Relaxed structures: ScInGa2O6

In ScInGa2O6, one In atom in 4 was replaced by Sn, Hg or Pb. All runs used one cell of 40 atoms, in which the atoms and the lattice relaxed.

Sn substituting for In in ScInGa2O6 (R3), 1 in 4, relaxed in PBEsol (Quantum ESPRESSO):
{"group": "R3", "cell": {"a": 10.453, "c": 13.946}, "sites": [["Ga", "3a", 0, 0, 0.6452], ["Ga", "3a", 0, 0, 0.8549], ["Ga", "9b", 0.0002, 0.5001, 0.6435], ["Ga", "9b", 0.1672, 0.3359, 0.1885], ["In", "9b", 0.1669, 0.8315, 0.4727], ["O", "9b", 0.0015, 0.3418, 0.2518], ["O", "9b", 0.0031, 0.8442, 0.2509], ["O", "9b", 0.006, 0.8314, 0.585], ["O", "9b", 0.0081, 0.6447, 0.7501], ["O", "9b", 0.0094, 0.1467, 0.7504], ["O", "9b", 0.0183, 0.1897, 0.0849], ["O", "9b", 0.1684, 0.6746, 0.5847], ["O", "9b", 0.1725, 0.4777, 0.0836], ["Sc", "3a", 0, 0, 0.3587], ["Sc", "9b", 0.0007, 0.5014, 0.3531], ["Sn", "3a", 0, 0, 0.144]]}

Hg substituting for In in ScInGa2O6 (R3), 1 in 4, spin-polarized, relaxed in PBEsol (Quantum ESPRESSO):
{"group": "R3", "cell": {"a": 10.46, "c": 13.897}, "sites": [["Ga", "3a", 0, 0, 0.6451], ["Ga", "3a", 0, 0, 0.8553], ["Ga", "9b", 0.0009, 0.4994, 0.644], ["Ga", "9b", 0.167, 0.8308, 0.1881], ["Hg", "3a", 0, 0, 0.1326], ["In", "9b", 0.0007, 0.4988, 0.1397], ["O", "9b", 0.0035, 0.3424, 0.2513], ["O", "9b", 0.0037, 0.8361, 0.2542], ["O", "9b", 0.0068, 0.6465, 0.7517], ["O", "9b", 0.0072, 0.1454, 0.751], ["O", "9b", 0.0073, 0.833, 0.5855], ["O", "9b", 0.0234, 0.2074, 0.083], ["O", "9b", 0.1697, 0.6754, 0.5863], ["O", "9b", 0.1768, 0.4825, 0.0835], ["Sc", "3a", 0, 0, 0.3489], ["Sc", "9b", 0.0016, 0.5026, 0.3543]]}

Pb substituting for In in ScInGa2O6 (R3), 1 in 4, spin-polarized, relaxed in PBEsol (Quantum ESPRESSO):
{"group": "R3", "cell": {"a": 10.482, "c": 13.934}, "sites": [["Ga", "3a", 0, 0, 0.6454], ["Ga", "3a", 0, 0, 0.8555], ["Ga", "9b", 0.166, 0.3345, 0.9774], ["Ga", "9b", 0.1679, 0.8306, 0.1884], ["In", "9b", 0.0009, 0.4994, 0.1393], ["O", "9b", 0.004, 0.3429, 0.2511], ["O", "9b", 0.0042, 0.8379, 0.2541], ["O", "9b", 0.0059, 0.1442, 0.7511], ["O", "9b", 0.0072, 0.8334, 0.5856], ["O", "9b", 0.0089, 0.6471, 0.7526], ["O", "9b", 0.0217, 0.211, 0.0819], ["O", "9b", 0.1696, 0.6748, 0.5872], ["O", "9b", 0.1777, 0.4837, 0.0845], ["Pb", "3a", 0, 0, 0.1292], ["Sc", "3a", 0, 0, 0.3514], ["Sc", "9b", 0.0048, 0.5043, 0.353]]}
